Hexagonal V5AlC2 from first principles

V5AlC2 was modelled from Zr5AlC2 (P-6m2; itself made from Nb2AlC by substitution) by replacing Zr by Hf, then replacing Hf by V.

Method
We optimised the atoms and lattice with plane-wave r2SCAN in VASP, keeping the symmetry. For comparison we relaxed it with PBEsol (Quantum ESPRESSO) and the machine-learned potential PET-OMAD-S.

Computing times, on virtual CPUs of a shared Intel Xeon server
Method | k-points | One run
r2SCAN (VASP) | 15×15×3 | not given
r2SCAN (GPAW) | 15×15×3 | 2 min on 6 CPUs
PBEsol (Quantum ESPRESSO) | 15×15×3 | not given
MVS (VASP) | 15×15×3 | not given
PET-OMAD-S | n/a | under 1 s on 1 CPU
One run is the wall time to compute the 8-atom cell from scratch, at fixed geometry with those k-points, plus any analysis of its bands, orbitals and charges, which differs between methods.

A machine-learned potential finds that this structure, once disturbed, distorts and gains at least 26 meV per atom. The formation energy's elemental references include diamond-cubic C. The density of states is a broadened average over interpolated bands, and can be 20% or more from the value at the Fermi level itself.

Structure
The crystal is hexagonal (P-6m2). Its primitive cell in POSCAR format:
V5AlC2
1.0
2.8496 0 0
-1.4248 2.4678 0
0 0 13.3501
C Al V
2 1 5
Direct
0 0 0.7522
0 0 0.2478
0.6667 0.3333 0
0.3333 0.6667 0.5
0.3333 0.6667 0.8388
0.6667 0.3333 0.3343
0.6667 0.3333 0.6657
0.3333 0.6667 0.1612

Properties
Method | Formation energy (eV/atom) | Volume per atom (Å³) | Density of states at E_F (states/eV per atom)
r2SCAN | −0.453 | 11.73 | 0.86
PBEsol | −0.411 | 11.52 | 0.92
PET-OMAD-S | −0.435 | 11.49 | n/a

It has no band gap in r2SCAN, and the states at the Fermi level are mainly V d.

Stability
At 0 K, PET-OMAD-S finds it unstable, with imaginary vibration at the zone centre (down to 76i cm⁻¹).